Relaxed structures: HfZr2S3Se3

In a sheet of HfZr2S3Se3, one S atom in 12 was replaced by Cl or As. All runs used one cell of 36 atoms, in which the atoms and the in-plane lattice relaxed.

A sheet of HfZr2S3Se3, relaxed in r2SCAN (our DFT code):
36
Lattice="12.9462 0 0 -6.4731 11.2117 0 0 0 16.049" pbc="T T F"
S 1.066 1.891 6.527
S 7.539 1.891 6.527
S -2.132 3.737 6.527
S 4.341 3.737 6.527
S 1.066 5.584 6.527
S 7.539 5.584 6.527
S -2.171 7.497 6.527
S 4.302 7.497 6.527
S -5.368 9.343 6.527
S 1.105 9.343 6.527
S -2.171 11.189 6.527
S 4.302 11.189 6.527
Zr 0 0 7.9
Zr 6.473 0 7.9
Zr 3.237 1.869 7.9
Zr 9.71 1.869 7.9
Hf 0 3.737 7.918
Hf 6.473 3.737 7.918
Zr -3.237 5.606 7.9
Zr 3.237 5.606 7.9
Zr 0 7.474 7.9
Zr 6.473 7.474 7.9
Hf -3.237 9.343 7.918
Hf 3.237 9.343 7.918
Se -1.074 1.877 9.515
Se 5.399 1.877 9.515
Se 2.148 3.737 9.515
Se 8.621 3.737 9.515
Se -1.074 5.597 9.515
Se 5.399 5.597 9.515
Se -4.311 7.483 9.515
Se 2.163 7.483 9.515
Se -1.089 9.343 9.515
Se 5.384 9.343 9.515
Se -4.311 11.203 9.515
Se 2.163 11.203 9.515

A sheet of HfZr2S3Se3, relaxed in PBEsol (our DFT code):
36
Lattice="12.7283 0 0 -6.3641 11.023 0 0 0 16.049" pbc="T T F"
S 1.049 1.857 6.513
S 7.413 1.857 6.513
S -2.098 3.674 6.513
S 4.266 3.674 6.513
S 1.049 5.491 6.513
S 7.413 5.491 6.513
S -2.133 7.369 6.513
S 4.231 7.369 6.513
S -5.28 9.186 6.513
S 1.084 9.186 6.513
S -2.133 11.003 6.513
S 4.231 11.003 6.513
Zr 0 0 7.896
Zr 6.364 0 7.896
Zr 3.182 1.837 7.896
Zr 9.546 1.837 7.896
Hf 0 3.674 7.915
Hf 6.364 3.674 7.915
Zr -3.182 5.511 7.896
Zr 3.182 5.511 7.896
Zr 0 7.349 7.896
Zr 6.364 7.349 7.896
Hf -3.182 9.186 7.915
Hf 3.182 9.186 7.915
Se -1.057 1.843 9.533
Se 5.307 1.843 9.533
Se 2.114 3.674 9.533
Se 8.478 3.674 9.533
Se -1.057 5.505 9.533
Se 5.307 5.505 9.533
Se -4.239 7.355 9.533
Se 2.125 7.355 9.533
Se -1.068 9.186 9.533
Se 5.296 9.186 9.533
Se -4.239 11.017 9.533
Se 2.125 11.017 9.533

A sheet of HfZr2S3Se3, relaxed in SG4 (VASP):
36
Lattice="12.6845 0 0 -6.3423 10.9851 0 0 0 16.049" pbc="T T F"
S 1.044 1.853 6.506
S 7.386 1.853 6.506
S -2.088 3.662 6.506
S 4.254 3.662 6.506
S 1.044 5.47 6.506
S 7.386 5.47 6.506
S -2.127 7.346 6.506
S 4.215 7.346 6.506
S -5.26 9.154 6.506
S 1.083 9.154 6.506
S -2.127 10.963 6.506
S 4.215 10.963 6.506
Zr 0 0 7.896
Zr 6.342 0 7.896
Zr 3.171 1.831 7.896
Zr 9.513 1.831 7.896
Hf 0 3.662 7.915
Hf 6.342 3.662 7.915
Zr -3.171 5.493 7.896
Zr 3.171 5.493 7.896
Zr 0 7.323 7.896
Zr 6.342 7.323 7.896
Hf -3.171 9.154 7.915
Hf 3.171 9.154 7.915
Se -1.053 1.838 9.54
Se 5.289 1.838 9.54
Se 2.106 3.662 9.54
Se 8.448 3.662 9.54
Se -1.053 5.485 9.54
Se 5.289 5.485 9.54
Se -4.224 7.331 9.54
Se 2.118 7.331 9.54
Se -1.065 9.154 9.54
Se 5.277 9.154 9.54
Se -4.224 10.978 9.54
Se 2.118 10.978 9.54

A sheet of HfZr2S3Se3, relaxed in r2SCAN+D3(BJ) (our DFT code):
36
Lattice="12.8954 0 0 -6.4477 11.1677 0 0 0 16.049" pbc="T T F"
S 1.062 1.883 6.522
S 7.51 1.883 6.522
S -2.124 3.723 6.522
S 4.324 3.723 6.522
S 1.062 5.562 6.522
S 7.51 5.562 6.522
S -2.162 7.467 6.522
S 4.286 7.467 6.522
S -5.348 9.306 6.522
S 1.1 9.306 6.522
S -2.162 11.146 6.522
S 4.286 11.146 6.522
Zr 0 0 7.901
Zr 6.448 0 7.901
Zr 3.224 1.861 7.901
Zr 9.672 1.861 7.901
Hf 0 3.723 7.917
Hf 6.448 3.723 7.917
Zr -3.224 5.584 7.901
Zr 3.224 5.584 7.901
Zr 0 7.445 7.901
Zr 6.448 7.445 7.901
Hf -3.224 9.306 7.917
Hf 3.224 9.306 7.917
Se -1.07 1.87 9.52
Se 5.378 1.87 9.52
Se 2.139 3.723 9.52
Se 8.587 3.723 9.52
Se -1.07 5.575 9.52
Se 5.378 5.575 9.52
Se -4.294 7.454 9.52
Se 2.154 7.454 9.52
Se -1.084 9.306 9.52
Se 5.363 9.306 9.52
Se -4.294 11.159 9.52
Se 2.154 11.159 9.52

A sheet of HfZr2S3Se3, relaxed in HSE06 (our DFT code):
36
Lattice="12.901 0 0 -6.4505 11.1726 0 0 0 16.049" pbc="T T F"
S 1.065 1.879 6.525
S 7.516 1.879 6.525
S -2.131 3.724 6.525
S 4.32 3.724 6.525
S 1.065 5.569 6.525
S 7.516 5.569 6.525
S -2.16 7.465 6.525
S 4.291 7.465 6.525
S -5.356 9.31 6.525
S 1.095 9.31 6.525
S -2.16 11.156 6.525
S 4.291 11.156 6.525
Zr 0 0 7.9
Zr 6.451 0 7.9
Zr 3.225 1.862 7.9
Zr 9.676 1.862 7.9
Hf 0 3.724 7.918
Hf 6.451 3.724 7.918
Zr -3.225 5.586 7.9
Zr 3.225 5.586 7.9
Zr 0 7.448 7.9
Zr 6.45 7.448 7.9
Hf -3.225 9.31 7.918
Hf 3.225 9.31 7.918
Se -1.073 1.865 9.517
Se 5.377 1.865 9.517
Se 2.146 3.724 9.517
Se 8.597 3.724 9.517
Se -1.073 5.583 9.517
Se 5.377 5.583 9.517
Se -4.298 7.452 9.517
Se 2.152 7.452 9.517
Se -1.079 9.31 9.517
Se 5.372 9.31 9.517
Se -4.298 11.169 9.517
Se 2.152 11.169 9.517

Cl substituting for S in a sheet of HfZr2S3Se3, 1 in 12, relaxed in r2SCAN (our DFT code):
36
Lattice="12.9197 0.0002 0 -6.4597 11.1889 0 0 0 16.049" pbc="T T F"
S 1.044 1.91 6.527
S 7.523 1.891 6.462
S -2.097 3.724 6.527
S 4.321 3.763 6.533
Cl 1.061 5.568 6.514
S 7.546 5.572 6.497
S 4.28 7.448 6.533
S -2.132 7.488 6.533
S -5.354 9.325 6.462
S 1.08 9.296 6.533
S 4.282 11.146 6.498
S -2.177 11.185 6.497
Zr 6.456 0.032 7.867
Zr 9.668 1.845 7.87
Zr 3.225 1.873 7.904
Hf 6.488 3.72 7.883
Zr -3.22 5.595 7.904
Zr 6.49 7.472 7.867
Hf -3.253 9.344 7.883
Hf 3.225 9.316 7.916
Zr 6.454 11.16 7.87
Hf -0.062 3.621 8.01
Zr 3.361 5.595 8.02
Zr -0.065 7.573 8.02
Se 11.824 1.831 9.546
Se 5.397 1.875 9.504
Se 2.132 3.738 9.524
Se 8.6 3.72 9.503
Se -1.059 5.58 9.524
Se -4.305 7.476 9.504
Se 2.155 7.462 9.531
Se 5.381 9.323 9.503
Se -4.308 11.173 9.503
Se 2.153 11.187 9.503
Se 5.444 5.584 9.553
Se -1.116 9.371 9.553

Cl substituting for S in a sheet of HfZr2S3Se3, 1 in 12, relaxed in PBEsol (our DFT code):
36
Lattice="12.6941 0.0008 0 -6.3463 10.9938 0 0 0 16.049" pbc="T T F"
S 7.393 1.855 6.444
S -5.263 9.162 6.444
S 4.207 0.003 6.479
S 1.027 1.877 6.513
S -2.061 3.66 6.513
S 4.24 3.699 6.518
Cl 1.045 5.474 6.513
S 7.42 5.477 6.479
S 4.205 7.314 6.519
S -2.09 7.354 6.518
S 1.058 9.131 6.519
S 4.207 10.951 6.48
Zr 6.34 0.033 7.863
Zr 3.167 1.842 7.902
Zr 9.5 1.811 7.865
Hf 6.375 3.657 7.878
Zr -3.162 5.495 7.902
Zr 6.38 7.34 7.863
Hf -3.194 9.182 7.878
Hf 3.168 9.152 7.914
Zr 6.339 10.966 7.865
Hf -0.057 3.565 8.009
Zr 3.295 5.498 8.016
Zr -0.06 7.435 8.016
Se 8.46 0.002 9.52
Se 5.304 1.84 9.521
Se 2.099 3.67 9.549
Se 8.451 3.655 9.52
Se -1.044 5.485 9.549
Se -4.232 7.346 9.521
Se 5.292 9.161 9.52
Se -4.233 10.978 9.52
Se 11.613 1.792 9.561
Se 5.354 5.488 9.567
Se 2.118 7.334 9.554
Se -1.098 9.213 9.567

Cl substituting for S in a sheet of HfZr2S3Se3, 1 in 12, relaxed in SG4 (VASP):
36
Lattice="12.6499 0.0006 0 -6.3244 10.9555 0 0 0 16.049" pbc="T T F"
S 7.366 1.85 6.439
S -5.243 9.13 6.439
S 4.191 0.001 6.472
S 1.023 1.872 6.505
S -2.053 3.648 6.505
S 4.228 3.686 6.51
Cl 1.039 5.451 6.503
S 7.393 5.457 6.472
S -2.084 7.33 6.51
S 4.189 7.291 6.511
S 1.057 9.099 6.511
S 4.191 10.911 6.473
Zr 6.319 0.032 7.864
Zr 3.157 1.835 7.903
Zr 9.468 1.806 7.866
Hf 6.353 3.645 7.878
Zr -3.152 5.478 7.903
Zr 6.356 7.314 7.864
Hf 3.158 9.122 7.915
Hf -3.182 9.15 7.878
Zr 6.318 10.929 7.866
Hf -0.055 3.556 8.004
Zr 3.281 5.479 8.013
Zr -0.058 7.406 8.013
Se 8.432 0 9.529
Se 5.286 1.835 9.53
Se 8.42 3.642 9.529
Se -4.216 7.321 9.53
Se 5.272 9.129 9.529
Se -4.219 10.939 9.529
Se 11.574 1.789 9.567
Se 2.09 3.657 9.556
Se -1.04 5.464 9.556
Se 5.335 5.468 9.574
Se 2.111 7.309 9.562
Se -1.095 9.18 9.574

Cl substituting for S in a sheet of HfZr2S3Se3, 1 in 12, relaxed in HSE06 (our DFT code):
36
Lattice="12.8707 -0.0005 0 -6.4358 11.1461 0 0 0 16.049" pbc="T T F"
S 4.269 0.004 6.495
S 1.043 1.898 6.525
S 7.498 1.876 6.459
S -2.096 3.71 6.525
S 4.298 3.748 6.53
Cl 1.06 5.551 6.512
S 7.522 5.556 6.495
S 4.268 7.414 6.531
S -2.121 7.454 6.53
S -5.342 9.289 6.459
S 1.069 9.26 6.531
S 4.268 11.107 6.496
Zr 6.43 0.034 7.868
Zr 9.631 1.835 7.871
Zr 3.211 1.864 7.905
Hf 6.464 3.705 7.883
Zr -3.209 5.571 7.905
Zr 6.467 7.443 7.868
Hf -3.241 9.308 7.883
Hf 3.212 9.278 7.918
Zr 6.426 11.115 7.871
Hf -0.061 3.609 8.008
Zr 3.349 5.572 8.016
Zr -0.067 7.545 8.016
Se 8.578 0.003 9.506
Se 11.776 1.819 9.549
Se 5.374 1.862 9.506
Se 2.13 3.723 9.527
Se 8.572 3.707 9.505
Se -1.058 5.564 9.527
Se -4.292 7.443 9.506
Se 2.144 7.429 9.532
Se 5.367 9.287 9.506
Se -4.294 11.135 9.505
Se 5.42 5.566 9.556
Se -1.108 9.335 9.556

As substituting for S in a sheet of HfZr2S3Se3, 1 in 12, relaxed in r2SCAN (our DFT code):
36
Lattice="12.9123 -0.0002 0 -6.4563 11.1822 0 0 0 16.049" pbc="T T F"
As 1.065 5.572 6.298
S 1.07 1.862 6.525
S 7.521 1.886 6.546
S 4.348 3.701 6.52
S 10.761 3.721 6.525
S 7.513 5.567 6.54
S -2.197 7.48 6.52
S 4.312 7.504 6.517
S -5.355 9.32 6.546
S 1.115 9.35 6.517
S -2.163 11.154 6.54
S 4.296 11.169 6.543
Zr 3.198 5.593 7.844
Zr 0.017 7.43 7.844
Zr 0.002 0.004 7.919
Zr 3.226 1.871 7.901
Zr 9.687 1.867 7.919
Hf 0.009 3.743 7.89
Hf 6.45 3.731 7.935
Zr -3.22 5.593 7.901
Zr 6.449 7.451 7.916
Hf -3.222 9.315 7.935
Hf 3.225 9.313 7.916
Zr 0 11.174 7.916
Se -1.067 1.879 9.54
Se 5.38 1.873 9.543
Se 2.144 3.731 9.515
Se 8.601 3.731 9.545
Se -1.069 5.586 9.515
Se 5.377 5.582 9.533
Se -4.296 7.46 9.543
Se 2.155 7.459 9.508
Se -1.082 9.311 9.533
Se 5.364 9.315 9.544
Se -4.298 11.177 9.545
Se 2.156 11.167 9.544

As substituting for S in a sheet of HfZr2S3Se3, 1 in 12, relaxed in PBEsol (our DFT code):
36
Lattice="12.6823 -0.001 0 -6.3421 10.9827 0 0 0 16.049" pbc="T T F"
As 1.047 5.475 6.283
S 1.055 1.829 6.508
S 7.388 1.85 6.53
S 4.266 3.633 6.503
S 10.568 3.657 6.508
S 7.378 5.469 6.525
S -2.157 7.341 6.503
S 4.233 7.369 6.499
S -5.262 9.154 6.53
S 1.095 9.181 6.499
S -2.123 10.955 6.525
S 4.221 10.971 6.527
Zr 3.144 5.493 7.842
Zr 0.014 7.3 7.842
Zr 0.004 0.005 7.915
Zr 3.169 1.837 7.898
Zr 9.514 1.836 7.915
Hf 0.007 3.673 7.886
Hf 6.333 3.66 7.932
Zr -3.165 5.493 7.898
Zr 6.329 7.314 7.913
Hf -3.168 9.146 7.932
Hf 3.168 9.148 7.915
Zr -0.001 10.969 7.913
Se 2.109 3.665 9.535
Se -1.051 5.489 9.535
Se 2.114 7.323 9.529
Se 5.284 1.837 9.562
Se -1.045 1.852 9.556
Se 8.448 3.663 9.563
Se 5.273 5.485 9.552
Se -4.222 7.325 9.562
Se -1.057 9.14 9.552
Se 5.271 9.15 9.562
Se -4.223 10.978 9.563
Se 2.118 10.971 9.562

As substituting for S in a sheet of HfZr2S3Se3, 1 in 12, relaxed in SG4 (VASP):
36
Lattice="12.6389 -0.0008 0 -6.3201 10.9452 0 0 0 16.049" pbc="T T F"
As 1.043 5.455 6.275
S 1.05 1.826 6.501
S 7.362 1.846 6.52
S -2.103 3.647 6.501
S 4.252 3.621 6.496
S 7.352 5.449 6.517
S -2.149 7.317 6.496
S 4.216 7.345 6.492
S -5.242 9.123 6.52
S 1.093 9.148 6.492
S -2.117 10.916 6.517
S 4.205 10.932 6.519
Zr 3.136 5.474 7.848
Zr 0.013 7.277 7.848
Zr 0.004 0.006 7.913
Zr 3.158 1.83 7.899
Zr 9.482 1.83 7.913
Hf 6.311 3.65 7.93
Hf 0.007 3.66 7.891
Zr -3.154 5.474 7.899
Zr 6.308 7.293 7.911
Hf -3.155 9.115 7.93
Hf 3.156 9.116 7.914
Zr 0.002 10.934 7.911
Se 2.101 3.651 9.546
Se -1.049 5.469 9.546
Se 2.109 7.301 9.54
Se -1.042 1.844 9.564
Se 5.267 1.831 9.569
Se 8.417 3.65 9.57
Se 5.256 5.465 9.559
Se -4.208 7.301 9.569
Se -1.055 9.109 9.559
Se 5.253 9.119 9.568
Se -4.207 10.938 9.57
Se 2.111 10.933 9.568

As substituting for S in a sheet of HfZr2S3Se3, 1 in 12, relaxed in r2SCAN+D3(BJ) (our DFT code):
36
Lattice="12.8616 -0.0006 0 -6.4314 11.1382 0 0 0 16.049" pbc="T T F"
As 1.061 5.551 6.294
S 1.066 1.854 6.52
S 7.492 1.879 6.541
S 4.331 3.686 6.515
S 10.719 3.706 6.52
S 7.483 5.545 6.535
S -2.189 7.45 6.515
S 4.295 7.475 6.512
S -5.335 9.284 6.541
S 1.111 9.314 6.512
S -2.155 11.109 6.535
S 4.279 11.125 6.538
Zr 3.184 5.571 7.845
Zr 0.017 7.4 7.845
Zr 0.002 0.003 7.92
Zr 3.212 1.864 7.901
Zr 9.648 1.859 7.92
Hf 0.008 3.728 7.889
Hf 6.425 3.714 7.935
Zr -3.207 5.57 7.901
Zr 6.422 7.418 7.917
Hf -3.212 9.277 7.935
Hf 3.212 9.276 7.917
Zr -0.002 11.127 7.917
Se -1.061 1.875 9.543
Se 5.359 1.866 9.547
Se 2.136 3.716 9.52
Se 8.566 3.716 9.549
Se -1.065 5.564 9.52
Se 5.355 5.561 9.537
Se -4.279 7.431 9.547
Se 2.146 7.43 9.514
Se -1.077 9.275 9.537
Se 5.343 9.279 9.548
Se -4.281 11.133 9.549
Se 2.149 11.123 9.548

As substituting for S in a sheet of HfZr2S3Se3, 1 in 12, relaxed in HSE06 (our DFT code):
36
Lattice="12.8394 0.0245 0 -6.3985 11.1315 0 0 0 16.049" pbc="T T F"
As 1.071 5.558 6.287
S 1.071 1.847 6.52
S 7.481 1.888 6.542
S 4.315 3.699 6.516
S 10.697 3.727 6.52
S 7.481 5.567 6.536
S -2.16 7.437 6.516
S 4.304 7.477 6.518
S -5.312 9.274 6.542
S 1.117 9.317 6.518
S -2.126 11.113 6.536
S 4.294 11.14 6.54
Zr 0.002 0.003 7.916
Zr 3.212 1.871 7.898
Zr 9.635 1.879 7.916
Hf 0.015 3.728 7.887
Hf 6.42 3.73 7.933
Zr -3.191 5.568 7.898
Zr 3.186 5.58 7.854
Zr 0.033 7.401 7.854
Zr 6.424 7.438 7.916
Hf -3.186 9.276 7.933
Hf 3.224 9.286 7.921
Zr 0.023 11.134 7.916
Se 2.149 0.006 9.546
Se -1.058 1.869 9.539
Se 5.35 1.878 9.544
Se 2.147 3.721 9.52
Se 8.564 3.74 9.546
Se -1.057 5.571 9.52
Se 5.354 5.585 9.537
Se -4.255 7.423 9.544
Se 2.155 7.435 9.521
Se -1.046 9.281 9.537
Se 5.363 9.298 9.547
Se 2.164 11.145 9.547
